Computed properties of RhPtPb4 (Cmme)

The starting structure is that of RhPb2 (I4/mcm), with 1/2 of the Rh replaced by Pt in one ordered arrangement.

PBE: plane-wave DFT (VASP), gave the structure
MACE-MPA-0: machine-learned potential, relaxed for itself

Computing times, on virtual CPUs of a shared server
Method | k-points | One run
PBE (VASP) | 6×6×3 | 3.8 min on 2 CPUs
r2SCAN (VASP) | 6×6×3 | 6.5 min on 2 CPUs
MACE-MPA-0 | n/a | under 1 s on 1 CPU
One run is the wall time to compute the 12-atom cell from scratch, at fixed geometry with those k-points, plus any analysis of its bands, orbitals and charges, which differs between methods.

The density of states is a broadened average over interpolated bands, and can be 20% or more from the value at the Fermi level itself. The k-mesh alone can make changes of about 3% in the density of states, so its trend here is hardly resolved.

The crystal is orthorhombic (Cmme). Its primitive cell in POSCAR format:
RhPtPb4
1.0
2.9496 0 4.9072
2.9496 0 -4.9072
0 9.829 0
Rh Pt Pb
2 2 8
Direct
0.75 0.75 0
0.25 0.25 0
0.25 0.25 0.5
0.75 0.75 0.5
0.413 0.587 0.7578
0.75 0.25 0.9151
0.087 0.913 0.7578
0.75 0.25 0.5889
0.913 0.087 0.2422
0.25 0.75 0.4111
0.587 0.413 0.2422
0.25 0.75 0.0849

Property | Method and value
Formation energy (eV/atom) | PBE gives −0.099, MACE-MPA-0 gives −0.108
Volume per atom (Å³) | PBE gives 23.71, MACE-MPA-0 gives 23.67
Bulk modulus (GPa) | MACE-MPA-0 gives 72
Density of states within 0.4 eV of E_F (states/eV per atom) | PBE gives 0.52

It has no band gap in PBE, and the states at the Fermi level are mainly Rh d and Pb p. With 8×8×4 k-points in place of 6×6×3, PBE gives a density of states within 0.4 eV of E_F of 0.57 states/eV per atom.

At 0 K, MACE-MPA-0 finds no imaginary vibration in a supercell of 48 atoms.